Crystal record: Sn2Re2S7Se (Pm)

Sn2Re2S7Se was built from Sn2Mo2S7Se (Pm; itself made from MoS2 by substitution) by replacing Mo by Re.

Structure relaxed by PBE+D3(BJ) in the program VASP.

Computing times, on virtual CPUs of a shared server
Method | k-points | One run
PBE+D3(BJ) (VASP) | 5×9×3 | 3.8 min on 2 CPUs
r2SCAN+rVV10 (VASP) | 5×9×3 | 7.3 min on 2 CPUs
One run is the wall time to compute the 12-atom cell from scratch, at fixed geometry with those k-points, plus any analysis of its bands, orbitals and charges, which differs between methods.

A machine-learned potential finds that this structure, once disturbed, distorts and gains at least 17 meV per atom. The density of states is a broadened average over interpolated bands, and can be 20% or more from the value at the Fermi level itself. The formation energy's elemental references include the S8 molecule. The k-mesh alone can make changes of about 3% in the density of states, so its trend here is hardly resolved.

The crystal is monoclinic (Pm). Its primitive cell in POSCAR format:
Sn2Re2S7Se
1.0
-6.7086 0 0.0258
0 3.2639 0
0.0495 0 -10.8276
S Se Re Sn
7 1 2 2
Direct
0.1641 0.5 0.3788
0.152 0.5 0.1078
0.8478 0.5 0.8914
0.5794 0 0.3776
0.4157 0 0.6249
0.561 0 0.0928
0.4384 0 0.9111
0.841 0.5 0.6097
0.6929 0 0.7633
0.3033 0 0.2389
0.1875 0.5 0.7505
0.8169 0.5 0.2531

Method | Formation energy (eV/atom) | Volume per atom (Å³) | Density of states within 0.4 eV of E_F (states/eV per atom)
PBE+D3(BJ) | −0.276 | 19.76 | 0.36

It has no band gap in PBE+D3(BJ), and the states at the Fermi level are mainly S p and Re d.